Relaxed structures from a DFT study of Au on Zn's site in ZnSe (F-43m)

They can include metastable forms and reference structures, such as a clean host or a free molecule. Learned potentials proposed many of the starting structures, and made any amorphous part.

A periodic cell (AuSe27Zn26, charge +1, atomic moments summing to 1.5 μB), relaxed in r2SCAN:
54
Lattice="-8.4998 0 8.4998 0 8.4998 8.4998 -8.4998 8.4998 0" pbc="T T T"
Zn -5.656 5.675 0.027
Zn -5.667 2.845 2.832
Zn -2.826 5.639 2.828
Zn -8.473 5.673 2.848
Zn -2.853 0.044 2.854
Zn -5.602 8.445 2.898
Zn -8.51 11.339 2.856
Se -4.248 4.235 4.252
Se -7.077 7.067 4.277
Se -9.911 9.909 4.265
Zn -5.647 0.044 5.645
Zn -2.896 8.451 5.603
Zn -2.832 2.846 5.668
Zn -5.671 5.639 5.675
Zn -11.327 5.675 5.673
Zn -0.025 5.678 5.656
Zn -8.496 8.501 5.68
Zn -5.673 11.336 5.674
Se -7.094 4.218 7.095
Se -9.914 7.074 7.087
Se -4.271 7.07 7.082
Se -12.736 9.909 7.088
Se -7.081 9.916 7.084
Se -9.911 12.75 7.088
Au -8.508 0.167 8.493
Zn -8.5 5.669 8.499
Zn -2.84 5.679 8.473
Zn -11.321 8.501 8.503
Zn -5.678 8.503 8.498
Zn -14.146 11.338 8.488
Zn -8.498 11.335 8.501
Zn -2.859 11.341 8.505
Se -9.905 4.218 9.905
Se -12.723 7.067 9.922
Se -7.085 7.076 9.914
Se -9.916 9.915 9.917
Se -4.26 9.91 9.914
Se -7.084 12.749 9.916
Se -12.741 12.754 9.921
Se -15.459 9.919 10.043
Se -9.948 15.561 9.962
Zn -5.674 5.677 11.324
Zn -8.502 8.503 11.32
Zn -11.326 11.335 11.326
Se -9.918 7.07 12.728
Se -12.751 9.933 12.749
Se -7.085 9.91 12.738
Se -9.923 12.757 12.739
Se -15.576 12.755 12.759
Se -12.749 15.577 12.75
Zn -8.494 11.343 14.137
Se -10.042 9.936 15.452
Se -15.54 15.562 15.549
Se -12.759 12.757 15.578

A periodic cell (AuSe27Zn26, charge +3), relaxed in r2SCAN:
54
Lattice="-8.4998 0 8.4998 0 8.4998 8.4998 -8.4998 8.4998 0" pbc="T T T"
Zn -2.854 2.835 0.023
Zn -0.023 2.83 2.847
Zn -5.672 2.864 2.829
Zn -2.824 5.642 2.829
Zn -2.875 0.06 2.874
Zn -8.47 5.689 2.855
Zn -5.603 8.45 2.897
Se -4.245 4.238 4.253
Se -7.075 7.07 4.281
Se -9.911 9.909 4.273
Zn -5.625 0.058 5.622
Zn -2.894 8.46 5.607
Zn -2.827 2.863 5.673
Zn -5.671 5.638 5.676
Zn -11.32 5.672 5.678
Zn -8.497 8.505 5.689
Zn -5.68 11.337 5.681
Se -7.1 4.217 7.099
Se -9.913 7.069 7.084
Se -4.276 7.075 7.082
Se -12.727 9.906 7.088
Se -7.087 9.916 7.088
Se -9.904 12.767 7.094
Au -8.503 0.072 8.497
Zn -5.654 2.828 8.471
Zn -14.148 5.693 8.528
Zn -8.501 5.678 8.5
Zn -2.848 5.695 8.469
Zn -11.309 8.504 8.502
Zn -5.689 8.508 8.5
Zn -8.496 11.349 8.502
Se -9.901 4.218 9.903
Se -12.719 7.071 9.922
Se -7.087 7.072 9.913
Se -9.91 9.917 9.911
Se -4.27 9.91 9.916
Se -12.746 12.744 9.92
Se -7.089 12.767 9.909
Se -15.489 9.873 10.011
Se -9.954 15.59 9.966
Zn -5.682 5.674 11.317
Zn -8.501 8.506 11.31
Zn -11.321 11.336 11.318
Se -9.92 7.076 12.727
Se -12.751 9.938 12.749
Se -7.086 9.91 12.73
Se -9.925 12.744 12.74
Se -12.748 15.553 12.748
Se -15.578 12.744 12.756
Zn -8.527 5.696 14.15
Zn -8.482 11.335 14.144
Se -10.007 9.889 15.491
Se -15.535 15.593 15.546
Se -12.755 12.743 15.577

A periodic cell (AuSe27Zn26, charge -1), relaxed in r2SCAN:
54
Lattice="-8.4998 0 8.4998 0 8.4998 8.4998 -8.4998 8.4998 0" pbc="T T T"
Zn -5.645 8.492 2.849
Se -4.249 4.243 4.249
Se -7.081 7.068 4.245
Se -9.918 9.911 4.243
Zn -2.853 8.491 5.641
Zn -5.673 5.669 5.672
Zn -8.495 8.504 5.651
Zn -11.327 11.334 5.669
Se -7.078 4.232 7.082
Se -9.913 7.079 7.082
Se -4.243 7.068 7.083
Se -12.751 9.911 7.075
Se -7.081 9.912 7.082
Se -9.915 12.752 7.081
Au -8.372 0.331 8.352
Zn -8.498 5.658 8.496
Zn -11.341 8.505 8.497
Zn -5.652 8.505 8.495
Zn -14.143 11.347 8.518
Zn -8.497 11.352 8.496
Zn -11.289 14.208 8.541
Se -9.913 4.233 9.915
Se -12.746 7.066 9.913
Se -7.081 7.078 9.914
Se -9.913 9.912 9.914
Se -4.241 9.91 9.92
Se -12.724 12.768 9.912
Se -7.079 12.753 9.917
Se -9.892 15.602 9.896
Se -15.451 10.012 10.045
Zn -11.326 5.664 11.325
Zn -8.499 8.505 11.34
Zn -16.981 11.342 11.346
Zn -11.335 11.346 11.335
Zn -5.671 11.333 11.325
Zn -14.154 14.168 11.333
Zn -8.541 14.207 11.29
Zn -11.294 16.96 11.294
Se -9.911 7.067 12.747
Se -12.748 9.919 12.747
Se -9.91 12.767 12.726
Se -12.731 15.584 12.733
Se -7.073 9.909 12.753
Se -15.575 12.757 12.754
Zn -8.514 11.348 14.143
Zn -14.161 11.344 14.159
Zn -16.974 14.176 14.176
Zn -11.334 14.167 14.153
Zn -14.163 16.968 14.163
Se -10.052 10.021 15.444
Se -15.53 15.53 15.531
Se -12.755 12.758 15.576
Zn -11.351 11.346 16.982
Zn -14.178 14.177 16.973

A periodic cell (AuSe27Zn26, atomic moments summing to 0.7 μB), relaxed in r2SCAN:
54
Lattice="-8.4998 0 8.4998 0 8.4998 8.4998 -8.4998 8.4998 0" pbc="T T T"
Zn -5.661 5.654 0.015
Zn -2.802 0.009 2.809
Zn -8.472 5.651 2.839
Zn -2.831 5.659 2.83
Se -4.244 4.227 4.248
Se -9.898 9.906 4.242
Se -7.07 7.069 4.253
Zn -8.505 2.863 5.646
Zn -5.686 0.008 5.684
Zn -11.33 5.678 5.662
Zn -5.66 5.657 5.666
Zn -0.016 5.652 5.657
Zn -8.489 8.496 5.663
Zn -11.336 11.312 5.659
Se -7.078 4.24 7.083
Se -9.91 7.077 7.083
Se -4.245 7.07 7.075
Se -12.755 9.902 7.093
Se -7.073 9.909 7.077
Se -9.918 12.718 7.075
Au -8.499 0.112 8.492
Zn -11.339 2.86 8.482
Zn -5.651 2.858 8.509
Zn -8.496 5.665 8.497
Zn -2.83 5.656 8.478
Zn -11.332 8.495 8.503
Zn -5.659 8.497 8.491
Zn -8.496 11.326 8.497
Se -9.911 4.241 9.914
Se -12.744 7.068 9.919
Se -7.08 7.079 9.912
Se -9.916 9.909 9.918
Se -4.233 9.904 9.903
Se -7.07 12.717 9.921
Se -12.734 12.762 9.921
Se -9.922 15.496 9.937
Se -15.483 9.985 10.015
Zn -8.483 2.863 11.344
Zn -5.661 5.679 11.33
Zn -14.143 8.495 11.349
Zn -8.503 8.497 11.331
Zn -11.334 11.335 11.333
Zn -5.655 11.312 11.336
Se -9.916 7.068 12.743
Se -12.745 9.918 12.748
Se -9.921 12.762 12.736
Se -12.744 15.598 12.747
Se -7.089 9.903 12.754
Se -15.568 12.762 12.758
Zn -11.346 8.497 14.141
Zn -14.158 11.336 14.16
Se -10.006 9.99 15.475
Se -12.755 12.763 15.573
Se -15.563 15.496 15.559

A periodic cell (AuSe27Zn26, charge +2, atomic moments summing to 0.7 μB), relaxed in r2SCAN:
54
Lattice="-8.4998 0 8.4998 0 8.4998 8.4998 -8.4998 8.4998 0" pbc="T T T"
Zn -2.856 2.849 0.008
Zn -5.658 5.679 0.023
Zn -2.847 0.046 2.848
Zn -5.666 2.846 2.832
Zn -2.828 5.645 2.829
Zn -8.478 5.678 2.846
Zn -0.01 2.847 2.854
Zn -5.613 8.462 2.889
Se -4.247 4.232 4.252
Se -7.076 7.065 4.269
Se -9.906 9.905 4.261
Zn -2.883 8.467 5.615
Zn -5.654 0.046 5.651
Zn -2.832 2.845 5.668
Zn -5.669 5.645 5.674
Zn -11.325 5.682 5.675
Zn -8.492 8.501 5.681
Zn -5.675 11.335 5.676
Se -7.093 4.22 7.093
Se -9.91 7.074 7.089
Se -4.263 7.069 7.081
Se -12.739 9.904 7.093
Se -7.086 9.914 7.088
Se -9.913 12.749 7.086
Au -8.505 0.119 8.495
Zn -5.649 2.844 8.488
Zn -8.5 5.67 8.5
Zn -2.837 5.684 8.476
Zn -11.319 8.5 8.506
Zn -5.679 8.503 8.495
Zn -8.498 11.343 8.501
Se -9.906 4.219 9.907
Se -12.732 7.066 9.922
Se -7.088 7.075 9.911
Se -9.912 9.914 9.913
Se -4.257 9.906 9.909
Se -7.083 12.748 9.917
Se -12.743 12.752 9.924
Se -9.935 15.563 9.948
Se -15.487 9.91 10.016
Zn -5.676 5.682 11.322
Zn -8.505 8.503 11.319
Zn -11.324 11.336 11.323
Se -9.919 7.068 12.735
Se -12.749 9.934 12.75
Se -7.091 9.907 12.74
Se -9.928 12.754 12.741
Se -12.75 15.574 12.749
Se -15.572 12.752 12.757
Zn -8.494 11.351 14.141
Zn -8.521 5.682 14.158
Se -10.013 9.924 15.484
Se -12.756 12.753 15.572
Se -15.554 15.563 15.561

A periodic cell (AuSe27Zn26, charge -1), relaxed in r2SCAN:
54
Lattice="-8.4998 0 8.4998 0 8.4998 8.4998 -8.4998 8.4998 0" pbc="T T T"
Zn -5.661 8.485 2.838
Zn -8.491 11.329 2.837
Se -4.257 4.231 4.244
Se -7.091 7.057 4.243
Se -9.928 9.895 4.237
Zn -8.508 8.492 5.648
Zn -2.858 8.485 5.642
Zn -5.684 5.654 5.666
Zn -11.34 11.314 5.661
Se -7.092 4.22 7.079
Se -9.924 7.065 7.078
Se -4.258 7.057 7.078
Se -12.765 9.896 7.072
Se -7.089 9.899 7.073
Se -9.928 12.73 7.073
Au -8.522 0.222 8.491
Zn -8.508 5.648 8.492
Zn -11.354 8.493 8.493
Zn -5.666 8.494 8.491
Zn -14.162 11.328 8.511
Zn -8.508 11.334 8.492
Zn -11.324 14.168 8.517
Se -9.922 4.221 9.907
Se -12.758 7.056 9.907
Se -7.09 7.065 9.91
Se -9.927 9.9 9.91
Se -4.251 9.896 9.913
Se -12.747 12.743 9.909
Se -7.088 12.732 9.912
Se -9.956 15.529 9.942
Se -15.475 9.993 10.026
Zn -11.334 5.655 11.316
Zn -8.509 8.494 11.334
Zn -11.35 11.331 11.332
Zn -5.677 11.317 11.323
Zn -14.17 14.15 11.33
Zn -8.535 14.169 11.306
Zn -11.33 16.953 11.312
Se -9.922 7.057 12.742
Se -12.759 9.9 12.741
Se -7.087 9.896 12.749
Se -9.926 12.744 12.731
Se -12.759 15.565 12.742
Se -15.591 12.743 12.752
Zn -8.527 11.331 14.144
Zn -14.168 11.332 14.15
Zn -16.983 14.168 14.176
Zn -11.347 14.153 14.153
Zn -14.19 16.952 14.171
Se -10.045 9.997 15.452
Se -15.565 15.534 15.545
Se -12.769 12.745 15.575
Zn -11.354 11.331 16.97
Zn -14.197 14.172 16.962

A periodic cell (AuSe64Zn63, charge +1, atomic moments summing to 1.5 μB), relaxed in r2SCAN:
128
Lattice="-11.333 0 11.333 0 11.333 11.333 -11.333 11.333 0" pbc="T T T"
Zn -5.67 5.669 0.01
Zn -8.491 8.505 0.018
Zn -5.674 2.841 2.833
Zn -2.829 5.649 2.829
Zn -8.497 5.667 2.836
Zn -11.317 8.504 2.846
Zn -5.649 8.478 2.841
Zn -2.852 0.027 2.853
Zn -8.429 11.296 2.906
Zn -11.332 14.17 2.86
Se -4.248 4.238 4.251
Se -7.08 7.074 4.253
Se -9.903 9.899 4.269
Se -12.746 12.742 4.261
Zn -5.667 0.022 5.666
Zn -8.499 2.841 5.658
Zn -2.834 2.841 5.676
Zn -11.323 5.67 5.663
Zn -5.665 5.66 5.668
Zn -0.009 5.668 5.668
Zn -14.161 8.505 5.673
Zn -8.491 8.478 5.685
Zn -2.839 8.48 5.651
Zn -11.325 11.328 5.68
Zn -5.667 11.309 5.666
Zn -8.496 14.16 5.679
Se -7.083 4.238 7.085
Se -9.919 7.069 7.096
Se -4.25 7.076 7.083
Se -12.746 9.911 7.088
Se -7.084 9.905 7.088
Se -15.577 12.746 7.09
Se -9.914 12.745 7.089
Se -12.745 15.58 7.091
Zn -2.905 11.302 8.427
Zn -8.482 0.027 8.48
Zn -5.658 2.84 8.499
Zn -8.504 5.649 8.503
Zn -14.167 5.674 8.499
Zn -2.835 5.667 8.498
Zn -16.994 8.505 8.505
Zn -11.331 8.498 8.506
Zn -5.681 8.48 8.495
Zn -0.016 8.507 8.492
Zn -14.16 11.333 8.506
Zn -8.5 11.328 8.502
Zn -11.332 14.164 8.506
Zn -5.678 14.161 8.495
Zn -8.506 17.002 8.505
Se -9.925 4.213 9.922
Se -12.746 7.073 9.919
Se -7.095 7.07 9.92
Se -15.578 9.912 9.92
Se -9.917 9.913 9.917
Se -4.262 9.903 9.907
Se -18.406 12.742 9.921
Se -12.746 12.745 9.919
Se -7.087 12.746 9.916
Se -15.575 15.58 9.921
Se -9.917 15.583 9.919
Se -12.748 18.421 9.917
Au -11.34 0.171 11.327
Zn -11.334 5.66 11.333
Zn -5.665 5.668 11.323
Zn -14.16 8.498 11.335
Zn -8.506 8.499 11.331
Zn -2.838 8.509 11.316
Zn -16.986 11.327 11.341
Zn -11.333 11.331 11.333
Zn -5.679 11.329 11.327
Zn -19.809 14.169 11.333
Zn -14.161 14.164 11.334
Zn -8.504 14.164 11.333
Zn -2.864 14.173 11.327
Zn -11.331 17.002 11.335
Se -12.742 4.213 12.742
Se -15.569 7.069 12.748
Se -9.92 7.074 12.746
Se -12.749 9.913 12.749
Se -7.088 9.912 12.747
Se -9.918 12.746 12.748
Se -4.257 12.742 12.746
Se -12.747 15.583 12.748
Se -7.089 15.58 12.747
Se -15.583 18.417 12.747
Se -18.399 9.9 12.763
Se -15.577 12.745 12.752
Se -18.403 15.586 12.764
Se -9.914 18.421 12.753
Se -12.774 21.238 12.784
Se -21.138 12.753 12.864
Zn -8.501 5.675 14.165
Zn -11.335 8.499 14.16
Zn -5.674 8.505 14.16
Zn -14.164 11.328 14.166
Zn -8.505 11.334 14.16
Zn -16.988 14.16 14.17
Zn -11.333 14.164 14.162
Zn -14.161 17.002 14.16
Se -12.746 7.07 15.571
Se -15.579 9.905 15.582
Se -9.919 9.912 15.578
Se -12.751 12.746 15.579
Se -7.088 12.747 15.577
Se -18.383 12.755 15.616
Se -21.234 15.587 15.598
Se -15.579 15.589 15.578
Se -9.919 15.58 15.576
Se -18.413 18.416 15.586
Se -12.749 18.414 15.585
Se -15.592 21.244 15.591
Zn -8.506 8.504 16.992
Zn -11.34 11.329 16.986
Zn -14.171 14.161 16.988
Zn -17 16.999 17
Se -12.759 9.902 18.403
Se -9.919 12.743 18.406
Se -15.618 12.756 18.381
Se -18.42 15.59 18.421
Se -12.765 15.592 18.397
Se -21.251 18.416 18.415
Se -15.586 18.417 18.413
Se -18.408 21.244 18.408
Zn -11.339 14.174 19.798
Se -12.864 12.766 21.132
Se -15.601 15.591 21.235
Se -21.218 21.239 21.223
Se -18.414 18.415 21.251

A periodic cell (AuSe64Zn63, charge -1), relaxed in r2SCAN:
128
Lattice="-11.333 0 11.333 0 11.333 11.333 -11.333 11.333 0" pbc="T T T"
Zn -8.477 11.325 2.858
Zn -11.319 14.173 2.852
Se -4.249 4.246 4.25
Se -9.919 9.903 4.247
Se -12.755 12.745 4.245
Se -7.083 7.079 4.25
Zn -11.331 11.335 5.649
Zn -5.657 -0.001 5.658
Zn -5.666 5.665 5.666
Zn -8.506 8.502 5.663
Zn -14.159 14.16 5.661
Se -7.083 4.246 7.084
Se -9.914 7.077 7.083
Se -4.249 7.079 7.083
Se -12.747 9.915 7.08
Se -7.08 9.911 7.081
Se -15.582 12.749 7.083
Se -9.916 12.747 7.081
Se -12.75 15.583 7.082
Zn -8.507 5.658 8.507
Zn -11.335 8.497 8.496
Zn -5.662 8.502 8.507
Zn -14.167 11.331 8.496
Zn -8.496 11.335 8.495
Zn -2.861 11.325 8.475
Zn -17.005 14.16 8.507
Zn -11.33 14.171 8.496
Zn -14.158 17.007 8.507
Se -9.914 4.236 9.916
Se -12.747 7.077 9.918
Se -7.083 7.078 9.915
Se -15.583 9.914 9.918
Se -9.915 9.914 9.916
Se -4.246 9.902 9.919
Se -18.421 12.745 9.912
Se -12.749 12.748 9.916
Se -7.08 12.746 9.917
Se -15.582 15.583 9.915
Se -9.916 15.584 9.917
Se -12.752 18.421 9.917
Au -11.212 0.303 11.198
Zn -11.332 5.648 11.332
Zn -14.168 8.496 11.33
Zn -8.496 8.497 11.335
Zn -17.014 11.334 11.332
Zn -11.332 11.334 11.332
Zn -5.648 11.335 11.331
Zn -14.168 14.171 11.335
Zn -8.496 14.171 11.33
Zn -2.856 14.176 11.32
Zn -16.984 17.015 11.336
Zn -11.332 17.02 11.332
Zn -19.816 14.174 11.354
Zn -14.13 19.864 11.378
Se -12.749 4.235 12.75
Se -9.917 7.077 12.748
Se -18.416 9.905 12.748
Se -12.749 9.913 12.75
Se -7.08 9.915 12.748
Se -15.584 12.746 12.749
Se -9.915 12.748 12.75
Se -12.747 15.584 12.748
Se -15.58 18.418 12.749
Se -12.738 21.258 12.74
Se -15.581 7.076 12.751
Se -4.244 12.744 12.757
Se -18.388 15.608 12.751
Se -7.081 15.583 12.751
Se -9.916 18.42 12.753
Se -21.129 12.845 12.875
Zn -11.377 19.863 14.132
Zn -14.134 22.62 14.134
Zn -14.158 5.656 14.158
Zn -17.002 8.501 14.16
Zn -11.33 8.496 14.168
Zn -14.169 11.334 14.169
Zn -8.496 11.331 14.167
Zn -17 14.172 14.168
Zn -11.335 14.171 14.168
Zn -5.661 14.16 14.16
Zn -19.826 16.999 14.168
Zn -14.166 17.011 14.166
Zn -8.508 17.007 14.159
Zn -16.989 19.834 14.167
Se -12.75 7.076 15.582
Se -15.584 9.91 15.584
Se -9.917 9.915 15.584
Se -12.748 12.746 15.585
Se -7.082 12.749 15.583
Se -18.396 12.754 15.6
Se -21.242 15.603 15.603
Se -15.58 15.585 15.58
Se -9.914 15.582 15.583
Se -18.411 18.418 15.581
Se -12.749 18.417 15.58
Se -15.583 21.251 15.584
Zn -14.16 8.501 17.002
Zn -17 11.337 16.998
Zn -11.332 11.334 17.014
Zn -19.829 14.171 16.997
Zn -14.168 14.172 17
Zn -8.507 14.16 17.005
Zn -22.66 17.005 17.005
Zn -16.997 17.003 16.997
Zn -11.337 17.015 16.984
Zn -19.827 19.832 17.002
Zn -14.167 19.834 16.989
Se -12.748 9.905 18.417
Se -9.911 12.745 18.422
Se -15.602 12.755 18.395
Se -18.415 15.584 18.415
Se -12.75 15.608 18.389
Se -21.243 18.406 18.405
Se -15.581 18.418 18.412
Se -18.396 21.247 18.396
Zn -16.998 14.171 19.828
Zn -11.35 14.176 19.815
Zn -19.83 17.005 19.829
Zn -14.168 16.999 19.826
Zn -22.642 19.833 19.84
Zn -17.002 19.832 19.827
Zn -19.835 22.63 19.836
Se -12.881 12.852 21.123
Se -15.604 15.604 21.242
Se -18.405 18.406 21.244
Se -21.198 21.191 21.199
Zn -19.84 19.833 22.642
Zn -17.006 17.006 22.66

A periodic cell (AuSe64Zn63, atomic moments summing to 0.7 μB), relaxed in r2SCAN:
128
Lattice="-11.333 0 11.333 0 11.333 11.333 -11.333 11.333 0" pbc="T T T"
Zn -5.674 5.678 0.008
Zn -8.491 8.486 0.014
Zn -2.804 0.008 2.809
Zn -5.655 2.826 2.827
Zn -8.493 5.655 2.838
Zn -11.315 8.482 2.848
Zn -5.668 8.499 2.835
Se -4.246 4.243 4.248
Se -9.905 9.911 4.248
Se -12.734 12.751 4.237
Se -7.081 7.074 4.252
Zn -5.666 0.009 5.666
Zn -11.324 5.679 5.658
Zn -5.666 5.66 5.667
Zn -0.01 5.678 5.674
Zn -14.16 8.509 5.667
Zn -8.496 8.498 5.668
Zn -2.837 8.498 5.665
Zn -11.325 11.334 5.659
Zn -5.667 11.328 5.666
Zn -14.161 14.16 5.659
Se -7.086 4.243 7.087
Se -9.912 7.081 7.085
Se -4.251 7.075 7.082
Se -12.743 9.92 7.084
Se -7.081 9.91 7.084
Se -15.58 12.747 7.086
Se -9.912 12.75 7.079
Se -12.75 15.574 7.08
Zn -8.527 0.007 8.523
Zn -11.352 2.875 8.481
Zn -14.172 5.681 8.493
Zn -8.502 5.666 8.504
Zn -2.839 5.656 8.495
Zn -17 8.509 8.505
Zn -11.331 8.501 8.5
Zn -5.664 8.5 8.499
Zn -0.017 8.481 8.484
Zn -14.163 11.335 8.502
Zn -8.496 11.336 8.497
Zn -17.009 14.159 8.505
Zn -11.33 14.166 8.497
Zn -8.5 17.002 8.499
Se -9.919 4.246 9.919
Se -12.75 7.083 9.915
Se -7.083 7.083 9.913
Se -15.582 9.919 9.922
Se -9.914 9.918 9.914
Se -4.24 9.915 9.907
Se -7.076 12.75 9.913
Se -18.433 12.75 9.931
Se -12.748 12.75 9.918
Se -15.587 15.573 9.916
Se -9.915 15.58 9.916
Se -12.756 18.4 9.91
Au -11.336 0.091 11.33
Zn -14.177 2.872 11.311
Zn -11.333 5.67 11.333
Zn -5.659 5.679 11.324
Zn -14.166 8.501 11.335
Zn -8.5 8.501 11.331
Zn -2.84 8.487 11.319
Zn -17.008 11.334 11.34
Zn -11.333 11.334 11.333
Zn -5.657 11.335 11.325
Zn -14.169 14.166 11.336
Zn -8.497 14.166 11.33
Zn -11.333 16.999 11.333
Zn -8.49 2.869 11.355
Se -12.745 4.247 12.747
Se -7.082 9.92 12.743
Se -9.917 12.751 12.748
Se -4.23 12.75 12.734
Se -15.581 7.082 12.754
Se -9.915 7.082 12.751
Se -18.423 9.914 12.761
Se -12.751 9.918 12.752
Se -15.588 12.749 12.753
Se -21.173 12.822 12.836
Se -18.389 15.615 12.756
Se -12.749 15.58 12.751
Se -7.077 15.573 12.751
Se -15.587 18.412 12.755
Se -9.908 18.4 12.757
Se -12.756 21.168 12.767
Zn -11.312 2.875 14.183
Zn -14.163 5.665 14.162
Zn -8.493 5.681 14.172
Zn -11.335 8.501 14.165
Zn -5.665 8.51 14.16
Zn -14.17 11.336 14.169
Zn -8.502 11.335 14.163
Zn -19.812 11.351 14.19
Zn -17.002 14.174 14.171
Zn -11.335 14.166 14.169
Zn -14.165 17.002 14.166
Se -12.753 7.082 15.581
Se -15.584 9.91 15.583
Se -9.922 9.919 15.582
Se -12.753 12.75 15.588
Se -7.083 12.747 15.58
Se -18.39 12.755 15.609
Se -21.241 15.618 15.612
Se -15.582 15.589 15.582
Se -9.914 15.575 15.587
Se -18.408 18.431 15.588
Se -12.754 18.41 15.589
Se -15.574 21.255 15.576
Zn -8.505 8.509 16.999
Zn -11.341 11.334 17.006
Zn -19.827 14.174 16.998
Zn -14.171 14.174 17.001
Zn -8.503 14.16 17.006
Zn -16.999 17.006 16.999
Se -12.76 9.912 18.419
Se -15.608 12.755 18.39
Se -9.93 12.752 18.429
Se -18.415 15.588 18.417
Se -12.756 15.618 18.387
Se -21.244 18.409 18.409
Se -15.588 18.431 18.411
Se -18.422 21.255 18.422
Zn -14.187 11.352 19.806
Zn -16.997 14.174 19.827
Se -12.828 12.825 21.162
Se -15.609 15.616 21.243
Se -18.411 18.411 21.245
Se -21.242 21.166 21.233

A periodic cell (AuSe27Zn26, charge +2, net moment 1 μB), relaxed in HSE06:
54
Lattice="-8.4998 0 8.4998 0 8.4998 8.4998 -8.4998 8.4998 0" pbc="T T T"
Zn -2.86 2.85 0.009
Zn -5.65 5.673 0.043
Zn -5.667 2.847 2.832
Zn -2.826 5.639 2.83
Zn -2.853 0.066 2.855
Zn -0.016 2.847 2.86
Zn -8.458 5.67 2.855
Zn -5.597 8.443 2.904
Se -4.248 4.229 4.252
Se -7.075 7.066 4.281
Se -9.906 9.908 4.269
Zn -5.646 0.066 5.645
Zn -2.899 8.452 5.599
Zn -2.831 2.847 5.669
Zn -5.669 5.638 5.675
Zn -11.325 5.682 5.675
Zn -0.04 5.675 5.651
Zn -8.495 8.503 5.685
Zn -5.675 11.337 5.676
Se -7.095 4.218 7.095
Se -9.912 7.071 7.088
Se -4.274 7.07 7.08
Se -12.733 9.907 7.092
Se -7.083 9.913 7.085
Se -9.909 12.743 7.09
Au -8.508 0.146 8.492
Zn -5.644 2.844 8.482
Zn -8.5 5.672 8.499
Zn -2.844 5.677 8.458
Zn -11.316 8.503 8.504
Zn -5.683 8.505 8.497
Zn -8.498 11.335 8.501
Se -9.903 4.218 9.905
Se -12.72 7.066 9.923
Se -7.087 7.072 9.912
Se -9.915 9.913 9.915
Se -4.263 9.909 9.908
Se -7.085 12.742 9.914
Se -12.74 12.756 9.922
Se -9.931 15.564 9.949
Se -15.473 9.893 10.032
Zn -5.676 5.683 11.323
Zn -8.503 8.505 11.316
Zn -11.323 11.337 11.323
Se -9.92 7.07 12.724
Se -12.751 9.937 12.748
Se -7.092 9.91 12.736
Se -9.925 12.759 12.737
Se -12.749 15.578 12.75
Se -15.575 12.756 12.76
Zn -8.491 11.353 14.135
Se -10.029 9.914 15.463
Se -12.761 12.759 15.577
Se -15.555 15.565 15.563

A periodic cell (AuSe27Zn26, charge +1, net moment 2 μB), relaxed in HSE06:
54
Lattice="-8.4998 0 8.4998 0 8.4998 8.4998 -8.4998 8.4998 0" pbc="T T T"
Zn -5.656 5.674 0.034
Zn -5.667 2.844 2.831
Zn -2.82 5.631 2.823
Zn -8.467 5.672 2.848
Zn -2.849 0.055 2.851
Zn -5.596 8.434 2.905
Zn -8.507 11.336 2.855
Se -4.247 4.238 4.252
Se -7.075 7.063 4.277
Se -9.906 9.912 4.265
Zn -5.65 0.055 5.649
Zn -2.901 8.442 5.598
Zn -2.83 2.846 5.67
Zn -5.675 5.631 5.681
Zn -11.321 5.678 5.678
Zn -0.033 5.676 5.656
Zn -8.494 8.498 5.681
Zn -5.679 11.332 5.679
Se -7.097 4.211 7.098
Se -9.908 7.077 7.091
Se -4.27 7.067 7.08
Se -12.736 9.911 7.093
Se -7.088 9.915 7.091
Se -9.91 12.754 7.088
Au -8.508 0.203 8.493
Zn -8.5 5.663 8.5
Zn -2.839 5.677 8.466
Zn -11.319 8.498 8.505
Zn -5.679 8.5 8.496
Zn -14.148 11.334 8.491
Zn -8.498 11.338 8.502
Zn -2.856 11.339 8.5
Se -9.901 4.21 9.903
Se -12.724 7.064 9.924
Se -7.09 7.077 9.909
Se -9.909 9.915 9.911
Se -4.259 9.912 9.908
Se -12.739 12.759 9.922
Se -7.084 12.753 9.916
Se -9.921 15.584 9.934
Se -15.47 9.891 10.034
Zn -5.679 5.68 11.32
Zn -8.504 8.5 11.319
Zn -11.321 11.332 11.321
Se -9.92 7.067 12.728
Se -12.75 9.942 12.749
Se -7.091 9.913 12.738
Se -9.925 12.762 12.737
Se -15.576 12.76 12.761
Se -12.749 15.578 12.75
Zn -8.499 11.341 14.14
Se -10.033 9.909 15.461
Se -12.762 12.761 15.576
Se -15.568 15.584 15.575

A periodic cell (AuSe27Zn26, charge -1), relaxed in HSE06:
54
Lattice="-8.4998 0 8.4998 0 8.4998 8.4998 -8.4998 8.4998 0" pbc="T T T"
Zn -5.651 8.488 2.846
Se -4.246 4.242 4.248
Se -7.085 7.065 4.247
Se -9.92 9.91 4.241
Zn -2.85 8.487 5.647
Zn -5.673 5.666 5.672
Zn -8.495 8.506 5.651
Zn -11.326 11.33 5.67
Se -7.081 4.235 7.085
Se -9.912 7.076 7.076
Se -4.245 7.064 7.086
Se -12.753 9.909 7.078
Se -7.077 9.915 7.079
Se -9.917 12.753 7.081
Au -8.381 0.33 8.36
Zn -8.497 5.661 8.497
Zn -11.337 8.504 8.495
Zn -5.651 8.506 8.494
Zn -14.148 11.345 8.517
Zn -8.497 11.35 8.495
Zn -11.283 14.212 8.542
Se -9.909 4.23 9.911
Se -12.744 7.069 9.911
Se -7.075 7.077 9.914
Se -9.915 9.916 9.917
Se -4.24 9.909 9.923
Se -12.725 12.77 9.905
Se -7.081 12.752 9.918
Se -9.876 15.618 9.881
Se -15.465 9.998 10.028
Zn -11.323 5.662 11.321
Zn -8.497 8.504 11.336
Zn -16.981 11.336 11.343
Zn -5.671 11.331 11.325
Zn -11.336 11.352 11.336
Zn -14.15 14.166 11.335
Zn -8.541 14.21 11.285
Zn -11.289 16.957 11.289
Se -9.911 7.068 12.746
Se -12.746 9.914 12.744
Se -9.904 12.768 12.727
Se -12.732 15.591 12.733
Se -7.075 9.908 12.753
Se -15.581 12.76 12.754
Zn -8.512 11.346 14.146
Zn -11.336 14.165 14.149
Zn -14.157 11.345 14.156
Zn -16.974 14.184 14.184
Zn -14.169 16.967 14.168
Se -10.037 10.01 15.456
Se -12.756 12.76 15.581
Se -15.548 15.553 15.551
Zn -11.347 11.34 16.983
Zn -14.185 14.183 16.975
